Relaxed structures: PbSb2O6

In PbSb2O6, every Pb atom was replaced by Cd or Ba. Each began in the structure of PbSb2O6, and the atoms and the lattice relaxed within its symmetry.

PbSb2O6 (P-31m), relaxed in PBEsol (VASP):
{"group": "P-31m", "cell": {"a": 5.334, "c": 5.366}, "sites": [["O", "6k", 0, 0.3784, 0.2919], ["Pb", "1a", 0, 0, 0], ["Sb", "2d", "1/3", "2/3", 0.5]]}

PbSb2O6 (P-31m), relaxed in AM05 (SIESTA):
{"group": "P-31m", "cell": {"a": 5.403, "c": 5.405}, "sites": [["O", "6k", 0, 0.3806, 0.289], ["Pb", "1a", 0, 0, 0], ["Sb", "2d", "1/3", "2/3", 0.5]]}

CdSb2O6 (P-31m), relaxed in PBEsol (VASP):
{"group": "P-31m", "cell": {"a": 5.279, "c": 4.816}, "sites": [["Cd", "1a", 0, 0, 0], ["O", "6k", 0, 0.3653, 0.2734], ["Sb", "2d", "1/3", "2/3", 0.5]]}

CdSb2O6 (P-31m), relaxed in AM05 (SIESTA):
{"group": "P-31m", "cell": {"a": 5.34, "c": 4.826}, "sites": [["Cd", "1a", 0, 0, 0], ["O", "6k", 0, 0.3663, 0.2695], ["Sb", "2d", "1/3", "2/3", 0.5]]}

BaSb2O6 (P-31m), relaxed in PBEsol (VASP):
{"group": "P-31m", "cell": {"a": 5.335, "c": 5.75}, "sites": [["Ba", "1a", 0, 0, 0], ["O", "6k", 0, 0.3839, 0.3031], ["Sb", "2d", "1/3", "2/3", 0.5]]}

BaSb2O6 (P-31m), relaxed in AM05 (SIESTA):
{"group": "P-31m", "cell": {"a": 5.404, "c": 5.793}, "sites": [["Ba", "1a", 0, 0, 0], ["O", "6k", 0, 0.386, 0.3005], ["Sb", "2d", "1/3", "2/3", 0.5]]}

CdSb2O6 (P-31m), held on the lattice of PbSb2O6, relaxed in PBEsol (VASP):
{"group": "P-31m", "cell": {"a": 5.334, "c": 5.366}, "sites": [["Cd", "1a", 0, 0, 0], ["O", "6k", 0, 0.367, 0.2923], ["Sb", "2d", "1/3", "2/3", 0.5]]}

CdSb2O6 (P-31m), held on the lattice of PbSb2O6, relaxed in AM05 (SIESTA):
{"group": "P-31m", "cell": {"a": 5.403, "c": 5.405}, "sites": [["Cd", "1a", 0, 0, 0], ["O", "6k", 0, 0.3687, 0.2893], ["Sb", "2d", "1/3", "2/3", 0.5]]}
